Relaxed structures: Hf3C2Sb

One point defect at a time was put into Hf3C2Sb: Hf vacancy (3-fold site); Sb-on-Hf antisite (3-fold site). The perfect cell has 48 atoms. Its lattice was held, and the atoms relaxed.

A neutral Hf vacancy (3-fold site) in Hf3C2Sb (P63/mmc), 48-atom cell, relaxed in r2SCAN:
{"group": "P3m1", "cell": {"a": 6.732, "c": 19.152}, "sites": [["C", "1a", 0, 0, 0.5716], ["C", "1a", 0, 0, 0.9305], ["C", "1c", "2/3", "1/3", 0.0728], ["C", "1c", "2/3", "1/3", 0.4295], ["C", "3d", 0.0002, 0.5001, 0.5717], ["C", "3d", 0.1671, 0.3342, 0.4286], ["C", "3d", 0.1747, 0.3494, 0.069], ["C", "3d", 0.5007, 0.0013, 0.9279], ["Hf", "1a", 0, 0, 0.3691], ["Hf", "1b", "1/3", "2/3", 0.5008], ["Hf", "1b", "1/3", "2/3", 0.9977], ["Hf", "1c", "2/3", "1/3", 0.6314], ["Hf", "1c", "2/3", "1/3", 0.87], ["Hf", "3d", 0.007, 0.5035, 0.1284], ["Hf", "3d", 0.1657, 0.3313, 0.8684], ["Hf", "3d", 0.1665, 0.333, 0.6315], ["Hf", "3d", 0.3249, 0.1624, 0.0025], ["Hf", "3d", 0.3329, 0.1665, 0.5008], ["Hf", "3d", 0.501, 0.0021, 0.3699], ["Sb", "1b", "1/3", "2/3", 0.2487], ["Sb", "1b", "1/3", "2/3", 0.7504], ["Sb", "3d", 0.3269, 0.1634, 0.2499], ["Sb", "3d", 0.3341, 0.1671, 0.7504]]}

A neutral Hf vacancy (3-fold site) in Hf3C2Sb (P63/mmc), 48-atom cell, relaxed in PBEsol:
{"group": "P3m1", "cell": {"a": 6.668, "c": 19.087}, "sites": [["C", "1a", 0, 0, 0.5712], ["C", "1a", 0, 0, 0.9307], ["C", "1c", "2/3", "1/3", 0.0721], ["C", "1c", "2/3", "1/3", 0.4298], ["C", "3d", 0.0002, 0.5001, 0.5711], ["C", "3d", 0.1671, 0.3342, 0.4291], ["C", "3d", 0.1735, 0.3469, 0.0692], ["C", "3d", 0.5005, 0.0011, 0.9288], ["Hf", "1a", 0, 0, 0.3691], ["Hf", "1b", "1/3", "2/3", 0.5007], ["Hf", "1b", "1/3", "2/3", 0.9978], ["Hf", "1c", "2/3", "1/3", 0.6312], ["Hf", "1c", "2/3", "1/3", 0.8701], ["Hf", "3d", 0.0064, 0.5032, 0.1284], ["Hf", "3d", 0.1658, 0.3316, 0.8687], ["Hf", "3d", 0.1666, 0.3331, 0.6313], ["Hf", "3d", 0.3259, 0.1629, 0.0023], ["Hf", "3d", 0.3329, 0.1665, 0.5006], ["Hf", "3d", 0.5009, 0.0018, 0.3699], ["Sb", "1b", "1/3", "2/3", 0.2488], ["Sb", "1b", "1/3", "2/3", 0.7504], ["Sb", "3d", 0.3265, 0.1632, 0.2493], ["Sb", "3d", 0.3341, 0.167, 0.7504]]}

A neutral Sb-on-Hf antisite (3-fold site) in Hf3C2Sb (P63/mmc), 48-atom cell, relaxed in r2SCAN:
{"group": "P3m1", "cell": {"a": 6.732, "c": 19.152}, "sites": [["C", "1a", 0, 0, 0.5727], ["C", "1a", 0, 0, 0.9275], ["C", "1c", "2/3", "1/3", 0.0709], ["C", "1c", "2/3", "1/3", 0.4308], ["C", "3d", 0.0001, 0.5001, 0.5728], ["C", "3d", 0.1666, 0.3332, 0.4305], ["C", "3d", 0.1732, 0.3464, 0.069], ["C", "3d", 0.5007, 0.0014, 0.9269], ["Hf", "1a", 0, 0, 0.3694], ["Hf", "1b", "1/3", "2/3", 0.5023], ["Hf", "1b", "1/3", "2/3", 0.995], ["Hf", "1c", "2/3", "1/3", 0.6321], ["Hf", "1c", "2/3", "1/3", 0.8671], ["Hf", "3d", 0.0003, 0.5001, 0.3723], ["Hf", "3d", 0.0004, 0.5002, 0.1296], ["Hf", "3d", 0.166, 0.3319, 0.8672], ["Hf", "3d", 0.1665, 0.3331, 0.6321], ["Hf", "3d", 0.3328, 0.1664, 0.5019], ["Hf", "3d", 0.3354, 0.1677, 0.9975], ["Sb", "1a", 0, 0, 0.1231], ["Sb", "1b", "1/3", "2/3", 0.2475], ["Sb", "1b", "1/3", "2/3", 0.7499], ["Sb", "3d", 0.3326, 0.1663, 0.7497], ["Sb", "3d", 0.3403, 0.1701, 0.2544]]}

A neutral Sb-on-Hf antisite (3-fold site) in Hf3C2Sb (P63/mmc), 48-atom cell, relaxed in PBEsol:
{"group": "P3m1", "cell": {"a": 6.668, "c": 19.087}, "sites": [["C", "1a", 0, 0, 0.5722], ["C", "1a", 0, 0, 0.9279], ["C", "1c", "2/3", "1/3", 0.0703], ["C", "1c", "2/3", "1/3", 0.4312], ["C", "3d", 0.0001, 0.5, 0.5723], ["C", "3d", 0.1666, 0.3332, 0.431], ["C", "3d", 0.173, 0.346, 0.0682], ["C", "3d", 0.5007, 0.0014, 0.9273], ["Hf", "1a", 0, 0, 0.3695], ["Hf", "1b", "1/3", "2/3", 0.5022], ["Hf", "1b", "1/3", "2/3", 0.9954], ["Hf", "1c", "2/3", "1/3", 0.6319], ["Hf", "1c", "2/3", "1/3", 0.8673], ["Hf", "3d", 0.0004, 0.5002, 0.1296], ["Hf", "3d", 0.0004, 0.5002, 0.3723], ["Hf", "3d", 0.1661, 0.3321, 0.8674], ["Hf", "3d", 0.1666, 0.3332, 0.632], ["Hf", "3d", 0.3328, 0.1664, 0.5018], ["Hf", "3d", 0.3352, 0.1676, 0.9978], ["Sb", "1a", 0, 0, 0.1241], ["Sb", "1b", "1/3", "2/3", 0.2482], ["Sb", "1b", "1/3", "2/3", 0.7499], ["Sb", "3d", 0.3328, 0.1664, 0.7497], ["Sb", "3d", 0.3391, 0.1696, 0.254]]}
